Ag3PdAuSn (P1)

This crystal was built from Au5Sn (R32) by replacing 80% of the Au by Ag in an ordered pattern, then replacing 25% of the Ag by Pd in an ordered pattern.

Method
Structure relaxed by r2SCAN in a DFT program. Relaxed separately: PBEsol and the machine-learned potential PET-OMat-S.

Computing times, on virtual CPUs of a shared AMD EPYC server
Method | k-points | One run
r2SCAN | 8×8×8 | 2.8 min on 2 CPUs
PBEsol | 8×8×8 | 2.1 min on 1 CPU
PET-OMat-S | n/a | under 1 s on 1 CPU
One run is the wall time to compute the 6-atom cell from scratch, at fixed geometry with those k-points, plus any analysis of its bands, orbitals and charges, which differs between methods.

The density of states is a broadened average over interpolated bands, and can be 20% or more from the value at the Fermi level itself.

Structure
data_Ag3PdAuSn
_symmetry_space_group_name_H-M 'P1'
_symmetry_Int_Tables_number 1
_cell_length_a 4.991
_cell_length_b 5.029
_cell_length_c 5.579
_cell_angle_alpha 64.1
_cell_angle_beta 89.32
_cell_angle_gamma 60.32
loop_
_atom_site_label
_atom_site_fract_x
_atom_site_fract_y
_atom_site_fract_z
Sn1 0.4958 0.9948 0.5058
Pd1 0.1627 0.6687 0.4986
Ag1 0.8273 0.3359 0.4955
Ag2 0.0078 0.6679 0.0002
Au1 0.3326 0.0045 0.9986
Ag3 0.6737 0.3283 0.0014

Properties
Property | Method and value
Formation energy (eV/atom) | r2SCAN gives −0.126, PBEsol gives −0.156, PET-OMat-S gives −0.152
Volume per atom (Å³) | r2SCAN gives 17.60, PBEsol gives 17.05, PET-OMat-S gives 18.13
Bulk modulus (GPa) | PBEsol gives 130, PET-OMat-S gives 97
Density of states within 0.4 eV of E_F (states/eV per atom) | r2SCAN gives 0.30, PBEsol gives 0.32
Shear modulus (GPa) | PBEsol gives 27, PET-OMat-S gives 23
Debye temperature from elasticity (K) | PBEsol gives 194, PET-OMat-S gives 181

It has no band gap in r2SCAN.

Stability
At 0 K, r2SCAN finds no imaginary vibration at the zone centre.